Pd3Au3Cu3In2Sn (P-1)

This crystal was modelled from PdAuCuIn (Pmmm) by replacing 33.3% of the In by Sn in an ordered pattern.

How was it computed?
The geometry is from PBEsol (420 eV cutoff) under symmetry constraints. Values from the hybrid HSE06, the machine-learned potential PET-MAD-S 1.6 and r2SCAN follow a separate relaxation.

Computing times, on virtual CPUs of a shared AMD EPYC server
Method | k-points | One run
PBEsol | 7×7×5 | 91 s on 2 CPUs
r2SCAN | 7×7×5 | 2.6 min on 2 CPUs
HSE06 | 7×7×5 | 2.3 min on 12 CPUs
PET-MAD-S 1.6 | n/a | under 1 s on 1 CPU
One run is the wall time to compute the 12-atom cell from scratch, at fixed geometry with those k-points, plus any analysis of its bands, orbitals and charges, which differs between methods.

HSE06 tends to make a metal's bands too wide and its moments too large, so a GGA is often nearer to measurement. The density of states is a broadened average over interpolated bands, and can be 20% or more from the value at the Fermi level itself.

Where are the atoms?
Triclinic, P-1 (No. 2), with a = 5.518 Å, b = 5.633 Å, c = 6.898 Å, α = 86.3°, β = 88.0°, γ = 62.1°
Cu 2i (0.332, 0.335, 0.668), 1a (0, 0, 0)
Pd 2i (0.162, 0.169, 0.330), 1e (1/2, 1/2, 0)
Sn 1c (0, 1/2, 0)
In 2i (0.665, 0.163, 0.336)
Au 2i (0.169, 0.666, 0.336), 1d (1/2, 0, 0)

What does the calculation predict?
Formation energy (eV/atom): PBEsol gives −0.252, HSE06 gives −0.348, PET-MAD-S 1.6 gives −0.234, r2SCAN gives −0.245
Volume per atom (Å³): PBEsol gives 15.76, HSE06 gives 16.25, PET-MAD-S 1.6 gives 16.14, r2SCAN gives 16.10
Bulk modulus (GPa): PBEsol gives 153, PET-MAD-S 1.6 gives 120
Density of states within 0.4 eV of E_F (states/eV per atom): PBEsol gives 0.38, HSE06 gives 0.30, r2SCAN gives 0.37
Shear modulus (GPa): PBEsol gives 32, PET-MAD-S 1.6 gives 35
Debye temperature from elasticity (K): PBEsol gives 214, PET-MAD-S 1.6 gives 221

It has no band gap in PBEsol. It has none in HSE06 either.

What is known of its stability?
At 0 K, PBEsol finds no imaginary vibration at the zone centre.